Relaxed structures: Sb4OSe4Te

Biaxial strain was applied to Sb4OSe4Te in the (100) plane. Positive strain is tensile. Indices refer to the conventional cell of the ordered crystal (Cm). The atoms and the rest of the lattice relaxed, so that the only stress is the imposed one.

Sb4OSe4Te (Cm), -0.5% biaxial strain in the (100) plane, relaxed in PBE+D3(BJ) (VASP):
{"group": "Cm", "cell": {"a": 19.807, "b": 3.948, "c": 6.773, "beta": 97.85}, "sites": [["O", "2a", 0.1441, 0, 0.3954], ["Sb", "2a", 0.1071, 0.5, 0.2304], ["Sb", "2a", 0.1133, 0, 0.6789], ["Sb", "2a", 0.411, 0, 0.8032], ["Sb", "2a", 0.4185, 0.5, 0.2988], ["Se", "2a", 0.0078, 0.5, 0.5076], ["Se", "2a", 0.017, 0, 0.0092], ["Se", "2a", 0.3316, 0, 0.1083], ["Se", "2a", 0.3326, 0.5, 0.5998], ["Te", "2a", 0.2043, 0.5, 0.8976]]}

Sb4OSe4Te (Cm), -1% biaxial strain in the (100) plane, relaxed in PBE+D3(BJ) (VASP):
{"group": "Cm", "cell": {"a": 19.894, "b": 3.928, "c": 6.739, "beta": 97.73}, "sites": [["O", "2a", 0.1442, 0, 0.3944], ["Sb", "2a", 0.1071, 0.5, 0.2293], ["Sb", "2a", 0.1133, 0, 0.6795], ["Sb", "2a", 0.411, 0, 0.8033], ["Sb", "2a", 0.4186, 0.5, 0.2991], ["Se", "2a", 0.0079, 0.5, 0.5082], ["Se", "2a", 0.0169, 0, 0.0081], ["Se", "2a", 0.3315, 0, 0.1091], ["Se", "2a", 0.3325, 0.5, 0.5996], ["Te", "2a", 0.2044, 0.5, 0.8984]]}

Sb4OSe4Te (Cm), -1.5% biaxial strain in the (100) plane, relaxed in PBE+D3(BJ) (VASP):
{"group": "Cm", "cell": {"a": 19.979, "b": 3.908, "c": 6.705, "beta": 97.63}, "sites": [["O", "2a", 0.3558, 0.5, 0.6064], ["Sb", "2a", 0.0813, 0, 0.7006], ["Sb", "2a", 0.089, 0.5, 0.1968], ["Sb", "2a", 0.3868, 0.5, 0.3196], ["Sb", "2a", 0.393, 0, 0.7715], ["Se", "2a", 0.1676, 0, 0.4008], ["Se", "2a", 0.1685, 0.5, 0.8902], ["Se", "2a", 0.4833, 0.5, 0.9927], ["Se", "2a", 0.4918, 0, 0.4912], ["Te", "2a", 0.2955, 0, 0.1012]]}

Sb4OSe4Te (Cm), -1.5% biaxial strain in the (100) plane, other dimensions held, relaxed in PBE+D3(BJ) (VASP):
{"group": "Cm", "cell": {"a": 19.722, "b": 3.908, "c": 6.705, "beta": 97.86}, "sites": [["O", "2a", 0.3538, 0.5, 0.6053], ["Sb", "2a", 0.0821, 0, 0.7012], ["Sb", "2a", 0.0898, 0.5, 0.198], ["Sb", "2a", 0.3864, 0.5, 0.3201], ["Sb", "2a", 0.3913, 0, 0.7706], ["Se", "2a", 0.1697, 0, 0.403], ["Se", "2a", 0.1701, 0.5, 0.8902], ["Se", "2a", 0.4831, 0.5, 0.9926], ["Se", "2a", 0.492, 0, 0.4909], ["Te", "2a", 0.2944, 0, 0.099]]}
